Relaxed structures: ZrMoC2

A uniaxial stress strained ZrMoC2 along [0001]. Positive strain is tensile. Indices refer to the conventional cell of the ordered crystal (R-3m). On the cubic axes of the simpler crystal in which Zr and Mo aren't told apart, [0001] is of the type <111>. The atoms and the rest of the lattice relaxed, so that the only stress is the imposed one.

ZrMoC2 (R-3m), -1.2% uniaxial strain along [0001], relaxed in PBE (GPAW):
{"group": "R-3m", "cell": {"a": 3.198, "c": 15.478}, "sites": [["C", "6c", 0, 0, 0.245], ["Mo", "3b", 0, 0, 0.5], ["Zr", "3a", 0, 0, 0]]}

ZrMoC2 (R-3m), -2.4% uniaxial strain along [0001], relaxed in PBE (GPAW):
{"group": "R-3m", "cell": {"a": 3.208, "c": 15.29}, "sites": [["C", "6c", 0, 0, 0.245], ["Mo", "3b", 0, 0, 0.5], ["Zr", "3a", 0, 0, 0]]}

ZrMoC2 (R-3m), -3.6% uniaxial strain along [0001], relaxed in PBE (GPAW):
{"group": "R-3m", "cell": {"a": 3.219, "c": 15.102}, "sites": [["C", "6c", 0, 0, 0.2449], ["Mo", "3b", 0, 0, 0.5], ["Zr", "3a", 0, 0, 0]]}

ZrMoC2 (R-3m), -3.6% uniaxial strain along [0001], other dimensions held, relaxed in PBE (GPAW):
{"group": "R-3m", "cell": {"a": 3.189, "c": 15.102}, "sites": [["C", "6c", 0, 0, 0.245], ["Mo", "3b", 0, 0, 0.5], ["Zr", "3a", 0, 0, 0]]}
